Computed properties of Ca4H6BrCl (C2/m)

This crystal was modelled from Ca2H3Br (P-3m1) by replacing 50% of the Br by Cl in an ordered pattern.

How was it computed?
The geometry is from r2SCAN (VASP, 520 eV cutoff) under symmetry constraints. Single-point runs followed with the hybrid HSE06 (Quantum ESPRESSO). Values from PBEsol (VASP) follow a separate relaxation.

Computing times, on virtual CPUs of a shared Intel Xeon server
Method | k-points | One run
r2SCAN (VASP) | 7×7×7 | not given
r2SCAN (GPAW) | 7×7×7 | 11 min on 8 CPUs
PBEsol (VASP) | 7×7×7 | not given
GLLB-SC (GPAW) | 7×7×7 | 19 min on 2 CPUs
mTASK (VASP) | 7×7×7 | not given
HSE06 (Quantum ESPRESSO) | 4×4×4 | not given
sX-LDA (VASP) | 4×4×4 | not given
RPA@r2SCAN (VASP) | n/a | not given
One run is the wall time to compute the 12-atom cell from scratch, at fixed geometry with those k-points, plus any analysis of its bands, orbitals and charges, which differs between methods. The RPA's time for a cell covers about twenty starts of its program, on the primitive cell and several k-meshes, which count as one run.

The formation energy's elemental references include the Br2 molecule.

Where are the atoms?
data_Ca4H6BrCl
_symmetry_space_group_name_H-M 'C2/m'
_symmetry_Int_Tables_number 12
_cell_length_a 15.02
_cell_length_b 3.87
_cell_length_c 6.717
_cell_angle_alpha 90
_cell_angle_beta 116.52
_cell_angle_gamma 90
loop_
_atom_site_label
_atom_site_fract_x
_atom_site_fract_y
_atom_site_fract_z
H1 0.2522 0 0.2571
H2 0.1725 0 0.5054
H3 0.675 0 0.0082
Ca1 0.1541 0 0.8166
Ca2 0.6559 0 0.3257
Cl1 0 0.5 0.5
Br1 0 0 0

What is known of its stability?
At 0 K, PBEsol finds no imaginary vibration at the zone centre. The RPA's numerical error is about 5 meV per atom in a crystal with a clear gap and 15 in one without, or at times three times that, so it doesn't resolve smaller differences. In RPA@r2SCAN (VASP), at the r2SCAN geometry, this crystal's formation energy from the elements is −1.117 eV/atom, and its energy of mixing from Ca2H3Br and Ca2H3Cl in the P-3m1 structure is −2.9 meV/atom.

What does the calculation predict?
Property | r2SCAN | HSE06 | PBEsol
Band gap (eV) | 2.14 | 2.58 | 1.34
Formation energy (eV/atom) | −1.149 | n/a | −1.061
Volume per atom (Å³) | 14.56 | n/a | 14.00
Mean static permittivity | n/a | n/a | 13.7
Bulk modulus (GPa) | 46 | n/a | 47

In r2SCAN the gap is indirect; the valence edge is mainly H s; the conduction edge is mainly Ca d. mTASK in the program VASP disagrees on the band gap, giving 4.45 eV. GLLB-SC in the program GPAW disagrees on the band gap, giving 3.91 eV.